Computed properties of ZrNb3Pt8 (Immm)

This crystal was built from TaPt2 (I4/mmm) by replacing 75% of the Ta by Nb in an ordered pattern, then replacing Ta by Zr.

How was it computed?
The geometry is from r2SCAN (our DFT code, 500 eV cutoff) under symmetry constraints. Values from the hybrid HSE06 (our DFT code), PBEsol (our DFT code) and the machine-learned potential SevenNet-l3i5 follow a separate relaxation.

Computing times, on virtual CPUs of a shared AMD EPYC server
Method | k-points | One run
r2SCAN (our DFT code) | 7×7×7 | 2.5 min on 1 CPU
r2SCAN (VASP) | 7×7×7 | not given
PBEsol (our DFT code) | 7×7×7 | 1.8 min on 1 CPU
TM (VASP) | 7×7×7 | not given
LAK (VASP) | 7×7×7 | not given
HSE06 (our DFT code) | 7×7×7 | 62 s on 16 CPUs
SevenNet-l3i5 | n/a | under 1 s on 1 CPU
One run is the wall time to compute the 12-atom cell from scratch, at fixed geometry with those k-points, plus any analysis of its bands, orbitals and charges, which differs between methods.

HSE06 tends to make a metal's bands too wide and its moments too large, so a GGA is often nearer to measurement. The density of states is a broadened average over interpolated bands, and can be 20% or more from the value at the Fermi level itself.

Where are the atoms?
data_ZrNb3Pt8
_symmetry_space_group_name_H-M 'Immm'
_symmetry_Int_Tables_number 71
_cell_length_a 4.83
_cell_length_b 8.488
_cell_length_c 9.682
_cell_angle_alpha 90
_cell_angle_beta 90
_cell_angle_gamma 90
loop_
_atom_site_label
_atom_site_fract_x
_atom_site_fract_y
_atom_site_fract_z
Nb1 0 0 0.2484
Nb2 0 0.5 0
Zr1 0.5 0 0
Pt1 0 0.1615 0
Pt2 0 0.3372 0.2428
Pt3 0 0.1602 0.5

What is known of its stability?
At 0 K, SevenNet-l3i5 finds a vibration that is very soft or unstable.

What does the calculation predict?
Property | r2SCAN | HSE06 | PBEsol | SevenNet-l3i5
Formation energy (eV/atom) | −0.840 | −0.945 | −0.763 | −0.778
Volume per atom (Å³) | 16.54 | 16.36 | 16.23 | 16.92
Bulk modulus (GPa) | n/a | n/a | 247 | 217
Density of states within 0.4 eV of E_F (states/eV per atom) | 0.37 | 0.28 | 0.42 | n/a
Shear modulus (GPa) | n/a | n/a | 76 | 46
Debye temperature from elasticity (K) | n/a | n/a | 284 | 224

It has no band gap in r2SCAN, and the states at the Fermi level are mainly Nb d and Pt d. It has none in HSE06 either.